Crystal record: Fe9Se2S6 (I4/mmm)

This crystal was derived from Co9Se8 (Fm-3m) by replacing Co by Fe, then replacing 75% of the Se by S in an ordered pattern.

The geometry is from PBEsol (VASP, 450 eV cutoff) under symmetry constraints. Values from the machine-learned potential SevenNet-l3i5 follow a separate relaxation.

Computing times, on virtual CPUs of a shared Intel Xeon server
Method | k-points | One run
PBEsol (VASP) | 5×5×5 | not given
HSE06 (VASP) | 3×3×3 | not given
SevenNet-l3i5 | n/a | 1.1 s on 1 CPU
PBEsol+DMFT (w2dynamics) | 6×6×6 | 19 min on 8 CPUs
One run is the wall time to compute the 17-atom cell from scratch, at fixed geometry with those k-points, plus any analysis of its bands, orbitals and charges, which differs between methods. DMFT's k-points and times are for primitive cells, which can have fewer atoms, and one run covers its bands and all the iterations of its loop.

The formation energy's elemental references include the S8 molecule. The density of states is a broadened average over interpolated bands, and can be 20% or more from the value at the Fermi level itself. The spins were started parallel, and another order may lie lower.

The crystal is tetragonal (I4/mmm). Its primitive cell in POSCAR format:
Fe9Se2S6
1.0
0 5.1317 4.7906
4.7906 0 4.7906
4.7906 5.1317 0
Fe S Se
9 6 2
Direct
0 0 0
0.3814 0.3598 0.3814
0.6186 0.6402 0.6186
0.1227 0.6186 0.6402
0.8773 0.3814 0.3598
0.3598 0.3814 0.8773
0.6402 0.6186 0.1227
0.6186 0.1227 0.6186
0.3814 0.8773 0.3814
0.25 0.25 0.25
0.75 0.75 0.75
0.7692 0.2308 0.2308
0.2308 0.7692 0.7692
0.2308 0.2308 0.7692
0.7692 0.7692 0.2308
0.2322 0.7678 0.2322
0.7678 0.2322 0.7678

At 0 K, SevenNet-l3i5 finds it unstable against strain.

Method | Formation energy (eV/atom) | Spin moment per atom (μB) | Volume per atom (Å³) | Density of states within 0.4 eV of E_F (states/eV per atom)
PBEsol | −0.426 | 0.49 | 13.86 | 1.01
SevenNet-l3i5 | −0.334 | n/a | 14.47 | n/a

It has no band gap in PBEsol, and the states at the Fermi level are mainly Fe d. Dynamical mean-field theory (PBEsol+DMFT in w2dynamics; U = 6.6 eV and J = 0.82 eV on Fe d; a static U of 3 eV on S p and 3 eV on Se p) describes the paramagnet at 600 K. Such results depend on U and J, and some true Mott insulators stay metals. The paramagnet is a metal whose quasiparticles are damped, so its mass enhancement is rough. It has a mass enhancement of 2.7 and unscreened d moments of up to 1.2 μB.